Zr2TiSiN4O2 (P1)

Zr2TiSiN4O2 was built from GeSiN2O (P21; itself made from Si2N2O by substitution) by replacing 50% of the Si by Ti in an ordered pattern, then replacing Ge by Zr.

We optimised the atoms and lattice with plane-wave PBEsol in VASP. For comparison we relaxed it with r2SCAN (VASP).

Computing times, on virtual CPUs of a shared server
Method | k-points | One run
PBEsol (VASP) | 5×5×5 | 2.9 min on 2 CPUs
r2SCAN (VASP) | 5×5×5 | 2.7 min on 6 CPUs
One run is the wall time to compute the 10-atom cell from scratch, at fixed geometry with those k-points, plus any analysis of its bands, orbitals and charges, which differs between methods.

The crystal is triclinic, P1 (No. 1), with a = 5.428 Å, b = 5.431 Å, c = 5.875 Å, α = 62.7°, β = 87.8°, γ = 82.9°. Its sites are N (0.585, 0.730, 0.492), (0.024, 0.295, 0.497), (0.082, 0.791, 0.485), (0.547, 0.233, 0.544); O (0.298, 0.701, 0.037), (0.792, 0.273, 0.943); Ti (0.289, 0.568, 0.379); Si (0.760, 0.399, 0.630); Zr (0.800, 0.089, 0.325), (0.308, 0.922, 0.668). Zr has 4 N at 1.99 to 2.29 and 1 O at 1.94 to 1.99 Å; Ti has 4 N at 1.85 to 2.19 and 1 O at 1.79 Å; Si has 3 N at 1.76 to 1.77 and 1 O at 1.65 Å.

The machine-learned potential MACE-MPA-0 relaxes the crystal into a higher symmetry, or very nearly so.

Property | Method and value
Band gap (eV) | PBEsol gives 1.92, r2SCAN gives 2.43
Formation energy (eV/atom) | PBEsol gives −1.949, r2SCAN gives −2.096
Volume per atom (Å³) | PBEsol gives 15.27, r2SCAN gives 15.47
Harmonic-mean hole mass (m_e) | PBEsol gives 0.80, r2SCAN gives 0.99

In PBEsol the gap is direct; the valence edge is mainly N p; the conduction edge is mainly Ti d and Zr d.